Computed properties of Hf2Ti2IrCu (P4/mmm)

Hf2Ti2IrCu was derived from Ti4IrCu (P4/mmm) by making a 1 + 1 superlattice of Ti and Zr (100) planes, then replacing Zr by Hf.

Our DFT code relaxed the cell in r2SCAN, with our DFT code's soft PAW datasets, plane waves to 500 eV, Gaussian smearing of 0.1 eV. A copy was also relaxed with the hybrid HSE06 (our DFT code), PBEsol (our DFT code) and the machine-learned potential PET-MAD-S 1.6.

Computing times, on virtual CPUs of a shared AMD EPYC server
Method | k-points | One run
r2SCAN (our DFT code) | 12×12×4 | 67 s on 1 CPU
r2SCAN (GPAW) | 12×12×4 | not given
PBEsol (our DFT code) | 12×12×4 | 42 s on 1 CPU
r2SCAN-L (VASP) | 12×12×4 | not given
r2SCAN+SOC (our DFT code) | 12×12×4 | 81 s on 2 CPUs
HSE06 (our DFT code) | 10×10×3 | 41 s on 4 CPUs
PET-MAD-S 1.6 | n/a | under 1 s on 1 CPU
One run is the wall time to compute the 6-atom cell from scratch, at fixed geometry with those k-points, plus any analysis of its bands, orbitals and charges, which differs between methods.

HSE06 tends to make a metal's bands too wide and its moments too large, so a GGA is often nearer to measurement. The density of states is a broadened average over interpolated bands, and can be 20% or more from the value at the Fermi level itself.

Property | r2SCAN | HSE06 | PBEsol | PET-MAD-S 1.6
Formation energy (eV/atom) | −0.435 | −0.449 | −0.402 | −0.437
Volume per atom (Å³) | 16.91 | 17.03 | 16.53 | 16.96
Bulk modulus (GPa) | n/a | n/a | 158 | 141
Density of states at E_F (states/eV per atom) | 0.43 | 0.36 | 0.47 | n/a
Shear modulus (GPa) | n/a | n/a | 73 | 63
Debye temperature from elasticity (K) | n/a | n/a | 323 | 303
Highest phonon at Γ (cm⁻¹) | n/a | 338 | 317 | 278

It has no band gap in r2SCAN. It has none in HSE06 either.

At 0 K, PBEsol finds no imaginary vibration at the zone centre.

The crystal is tetragonal (P4/mmm). Its primitive cell in extended XYZ format, in Å:
6
Lattice="-3.0924 0 0 0 0 -3.0924 0 -10.6079 0" pbc="T T T"
Hf 0 -3.527 0
Hf 0 -7.08 0
Ti -1.546 -1.58 -1.546
Ti -1.546 -9.028 -1.546
Cu -1.546 -5.304 -1.546
Ir 0 0 0